Hexagonal YVCo3Si from first principles

The starting structure is that of YFeCo3B (P6/mmm), with Fe replaced by V, and B replaced by Si.

Method
VASP relaxed the atoms and the lattice in PBE, with PBE PAW potentials (Si, V_pv, Co, Y_sv), a 520 eV cutoff, Gaussian smearing of 0.1 eV and 6×6×4 k-points along the computed cell's own vectors. The spins are collinear and spin–orbit coupling is left out, so no moment has an orbital part. An atom's moment is the part within a sphere round it, so the atoms' moments needn't add up to the cell's.

Computing times, on virtual CPUs of a shared Intel Xeon server
Method | k-points | Work | Runs | Total CPU time
PBE (VASP) | 6×6×4 | 1 cell of 12 atoms, relaxed | 6 | 5 h
A total includes any relaxation, mostly from another method's geometry, and further runs for band edges, spin states, other properties or references, whose cells and meshes can differ.

The PBE formation energy is against the pure elements, each relaxed by the same method, and has no fitted corrections. In a test on known compounds, such values lay typically 0.05 eV per atom from measured enthalpies, and over 0.18 in one case of ten. It doesn't show whether the crystal is stable against other compounds.

Results
Property | Method and value
Net spin moment of the 12-atom cell | PBE gives 0.00 μB
Formation energy | PBE gives −0.443 eV/atom
Volume | PBE gives 14.05 Å³ per atom

In PBE the state given has no atom with a moment of 0.1 μB or more, and no gap or one of under 0.1 eV. Its spins started with sizes of 2.5 μB on V and 2.5 μB on Co. The crystal was first relaxed from a start with parallel spins, and two other patterns of signs were then tried at that geometry. Both ended with much the same moments as the first. An order that wasn't tried may lie lower. The relaxation kept the symmetry of the atoms and their starting spins. Any distortions of under 0.02 Å were then averaged out.

Structure
The crystal is hexagonal (P6/mmm). Its 12-atom cell in POSCAR format:
YVCo3Si
1.0
5.1829 0 0
-2.5914 4.4885 0
0 0 7.2486
Si V Co Y
2 2 6 2
Direct
0.6667 0.3333 0.5
0.3333 0.6667 0.5
0.6667 0.3333 0
0.3333 0.6667 0
0.5 0.5 0.7448
0.5 0 0.7448
0 0.5 0.7448
0.5 0.5 0.2552
0.5 0 0.2552
0 0.5 0.2552
0 0 0
0 0 0.5

Spin moments in μB, in the same order of atoms:
PBE: 0.00 0.00 0.00 0.00 0.00 0.00 0.00 0.00 0.00 0.00 0.00 0.00